Relaxed structures from a DFT study of ZnO (P63mc) with Be on 2.78% of the Zn sites (1.2×10²¹ cm⁻³); periodic array of neutral dopants, at the undoped r2SCAN lattice

They can include metastable forms, forms that only their symmetry keeps from distorting, and reference structures, such as a clean host or a free molecule. Many lattices were held, and may come from another functional.

A doped cell (1 Be, 36 O and 35 Zn atoms), relaxed in r2SCAN on the undoped crystal's lattice:
72
Lattice="9.7064 0 0 4.8532 8.406 0 0 0 10.4233" pbc="T T T"
Zn 3.237 1.867 0.001
Zn 8.09 4.67 0.019
Be 12.944 7.47 0.024
O 12.943 7.471 1.717
O 3.236 1.867 1.986
O 6.473 1.865 1.972
O 9.707 1.865 1.972
O 4.853 4.671 1.972
O 8.089 4.67 1.996
O 11.327 4.67 1.972
O 6.471 7.472 1.972
O 9.71 7.472 1.973
Zn 8.09 0.887 2.536
Zn 4.816 6.56 2.536
Zn 11.365 6.56 2.536
Zn 1.616 0.932 2.612
Zn 4.857 0.932 2.611
Zn 3.237 3.739 2.612
Zn 6.466 3.732 2.611
Zn 9.713 3.732 2.61
Zn 8.09 6.545 2.611
O 8.088 0.92 4.527
O 4.842 6.544 4.527
O 11.337 6.544 4.527
O 1.609 0.928 4.598
O 4.862 0.928 4.597
O 3.236 3.745 4.598
O 6.466 3.733 4.599
O 9.712 3.733 4.599
O 8.089 6.544 4.6
Zn 3.236 1.867 5.2
Zn 6.492 1.857 5.219
Zn 9.686 1.857 5.218
Zn 4.855 4.693 5.219
Zn 8.089 4.67 5.218
Zn 11.323 4.693 5.219
Zn 6.452 7.459 5.22
Zn 9.727 7.459 5.218
Zn 12.943 7.472 5.199
O 3.236 1.868 7.184
O 6.498 1.857 7.213
O 9.68 1.856 7.212
O 4.858 4.699 7.213
O 8.089 4.67 7.203
O 11.321 4.697 7.213
O 6.448 7.454 7.214
O 9.73 7.454 7.213
O 12.942 7.471 7.16
Zn 1.616 0.933 7.808
Zn 4.855 0.932 7.809
Zn 3.236 3.738 7.808
Zn 6.47 3.735 7.828
Zn 9.708 3.734 7.827
Zn 8.089 6.54 7.827
Zn 8.089 0.89 7.894
Zn 4.815 6.56 7.894
Zn 11.362 6.559 7.894
O 1.616 0.933 9.787
O 4.857 0.932 9.788
O 3.236 3.738 9.788
O 6.461 3.73 9.816
O 9.718 3.729 9.816
O 8.089 6.55 9.816
O 8.09 0.694 9.889
O 4.646 6.658 9.89
O 11.532 6.656 9.889
Zn 6.501 1.82 10.415
Zn 9.678 1.82 10.416
Zn 4.827 4.718 10.416
Zn 11.352 4.718 10.416
Zn 6.416 7.47 10.415
Zn 9.763 7.469 10.417
